Relaxed structures: MgCdIn4Se8

In MgCdIn4Se8, every Se atom was replaced by S or Te. Each began in the structure of MgCdIn4Se8, and the atoms and the lattice relaxed within its symmetry.

MgCdIn4Se8 (F-43m), relaxed in PBE (VASP):
{"group": "F-43m", "cell": {"a": 11.515}, "sites": [["Cd", "4a", 0, 0, 0], ["In", "16e", 0.1244, 0.1244, 0.6244], ["Mg", "4c", 0.25, 0.25, 0.25], ["Se", "16e", 0.1177, 0.1177, 0.3823], ["Se", "16e", 0.1345, 0.1345, 0.8655]]}

MgCdIn4Se8 (F-43m), relaxed in LDA (SIESTA):
{"group": "F-43m", "cell": {"a": 11.291}, "sites": [["Cd", "4a", 0, 0, 0], ["In", "16e", 0.1245, 0.1245, 0.6245], ["Mg", "4c", 0.25, 0.25, 0.25], ["Se", "16e", 0.1175, 0.1175, 0.3825], ["Se", "16e", 0.1339, 0.1339, 0.8661]]}

MgCdIn4S8 (F-43m), relaxed in PBE (VASP):
{"group": "F-43m", "cell": {"a": 10.955}, "sites": [["Cd", "4a", 0, 0, 0], ["In", "16e", 0.1245, 0.1245, 0.6245], ["Mg", "4c", 0.25, 0.25, 0.25], ["S", "16e", 0.1178, 0.1178, 0.3822], ["S", "16e", 0.1347, 0.1347, 0.8653]]}

MgCdIn4S8 (F-43m), relaxed in LDA (SIESTA):
{"group": "F-43m", "cell": {"a": 10.766}, "sites": [["Cd", "4a", 0, 0, 0], ["In", "16e", 0.1245, 0.1245, 0.6245], ["Mg", "4c", 0.25, 0.25, 0.25], ["S", "16e", 0.1176, 0.1176, 0.3824], ["S", "16e", 0.134, 0.134, 0.866]]}

MgCdIn4Te8 (F-43m), relaxed in PBE (VASP):
{"group": "F-43m", "cell": {"a": 12.425}, "sites": [["Cd", "4a", 0, 0, 0], ["In", "16e", 0.1246, 0.1246, 0.6246], ["Mg", "4c", 0.25, 0.25, 0.25], ["Te", "16e", 0.1175, 0.1175, 0.3825], ["Te", "16e", 0.1338, 0.1338, 0.8662]]}

MgCdIn4Te8 (F-43m), relaxed in LDA (SIESTA):
{"group": "F-43m", "cell": {"a": 12.153}, "sites": [["Cd", "4a", 0, 0, 0], ["In", "16e", 0.1246, 0.1246, 0.6246], ["Mg", "4c", 0.25, 0.25, 0.25], ["Te", "16e", 0.1173, 0.1173, 0.3827], ["Te", "16e", 0.1333, 0.1333, 0.8667]]}

MgCdIn4S8 (F-43m), held on the lattice of MgCdIn4Se8, relaxed in r2SCAN (VASP):
{"group": "F-43m", "cell": {"a": 11.389}, "sites": [["Cd", "4a", 0, 0, 0], ["In", "16e", 0.1246, 0.1246, 0.6246], ["Mg", "4c", 0.25, 0.25, 0.25], ["S", "16e", 0.1153, 0.1153, 0.3847], ["S", "16e", 0.1364, 0.1364, 0.8636]]}

MgCdIn4S8 (F-43m), held on the lattice of MgCdIn4Se8, relaxed in PBE (VASP):
{"group": "F-43m", "cell": {"a": 11.515}, "sites": [["Cd", "4a", 0, 0, 0], ["In", "16e", 0.1246, 0.1246, 0.6246], ["Mg", "4c", 0.25, 0.25, 0.25], ["S", "16e", 0.1152, 0.1152, 0.3848], ["S", "16e", 0.1367, 0.1367, 0.8633]]}

MgCdIn4S8 (F-43m), held on the lattice of MgCdIn4Se8, relaxed in LDA (SIESTA):
{"group": "F-43m", "cell": {"a": 11.288}, "sites": [["Cd", "4a", 0, 0, 0], ["In", "16e", 0.1245, 0.1245, 0.6245], ["Mg", "4c", 0.25, 0.25, 0.25], ["S", "16e", 0.1148, 0.1148, 0.3852], ["S", "16e", 0.1359, 0.1359, 0.8641]]}
